Relaxed structures: V2Sn2S5Se3

In V2Sn2S5Se3, every Sn atom was replaced by Ti, Zr, Nb or Hf. Each began in the structure of V2Sn2S5Se3, and the atoms and the lattice relaxed within its symmetry.

V2Ti2S5Se3 (Pm), held on the lattice of V2Sn2S5Se3, spin-polarized, relaxed in rev-vdW-DF2 (VASP):
{"group": "Pm", "cell": {"a": 6.438, "b": 3.498, "c": 11.422, "beta": 91.18}, "sites": [["S", "1a", 0.6608, 0, 0.3808], ["S", "1a", 0.6631, 0, 0.8776], ["S", "1b", 0.1598, 0.5, 0.8899], ["S", "1b", 0.8471, 0.5, 0.1132], ["S", "1b", 0.8476, 0.5, 0.618], ["Se", "1a", 0.3287, 0, 0.6273], ["Se", "1a", 0.333, 0, 0.1263], ["Se", "1b", 0.1594, 0.5, 0.3766], ["Ti", "1b", 0.5257, 0.5, 0.0057], ["Ti", "1b", 0.527, 0.5, 0.5091], ["V", "1a", 0.9699, 0, 0.4917], ["V", "1a", 0.978, 0, 0.9837]]}
